Crystal record: Au2Al2S2TeSe (P1)

This crystal was derived from CuAlSTe (Cc) by replacing 50% of the Te by Se in an ordered pattern, then replacing Cu by Au.

The geometry is from r2SCAN (our DFT code, 500 eV cutoff). Single-point runs followed with the hybrid HSE06 (our DFT code). Values from PBEsol (our DFT code) follow a separate relaxation.

Computing times, on virtual CPUs of a shared AMD EPYC server
Method | k-points | One run
r2SCAN (our DFT code) | 5×5×5 | 2.3 min on 1 CPU
PBEsol (our DFT code) | 5×5×5 | 84 s on 1 CPU
LAK (VASP) | 5×5×5 | not given
TASK (VASP) | 5×5×5 | not given
B3PW91 (VASP) | 3×3×3 | not given
HSE06 (our DFT code) | 3×3×3 | 68 s on 1 CPU
One run is the wall time to compute the 8-atom cell from scratch, at fixed geometry with those k-points, plus any analysis of its bands, orbitals and charges, which differs between methods.

An atom moved by 1.3 Å as the cell relaxed, so its bonds may not be those that it was built with. The cell's proportions changed by 42% as it relaxed. Spin-orbit coupling is left out of the properties listed below, though the crystal holds Te. The formation energy's elemental references include the S8 molecule.

The crystal is triclinic (P1). Its primitive cell in fractional coordinates:
a, b, c = 6.372, 6.572, 6.394 Å; α, β, γ = 117.36°, 117.94°, 92.78°
Al 0.6332 0.3803 0.5116
Al 0.3706 0.6134 0.0015
S 0.7006 0.5472 0.2946
S 0.5423 0.684 0.7871
Au 0.8598 0.3656 0.0204
Au 0.3565 0.8423 0.511
Se 0.9962 0.2548 0.693
Te 0.2243 0.9958 0.1755

At 0 K, r2SCAN finds no imaginary vibration at the zone centre.

Property | Method and value
Band gap (eV) | r2SCAN gives 2.09, HSE06 gives 2.45, PBEsol gives 1.34
Formation energy (eV/atom) | r2SCAN gives −0.649, PBEsol gives −0.508
Volume per atom (Å³) | r2SCAN gives 24.73, PBEsol gives 23.24
Mean static permittivity | r2SCAN gives 8.8, PBEsol gives 10.8
Bulk modulus (GPa) | PBEsol gives 26
Harmonic-mean electron mass (m_e) | r2SCAN gives 0.581, PBEsol gives 0.452

In r2SCAN the gap is indirect; the valence edge is mainly Au d and Au s.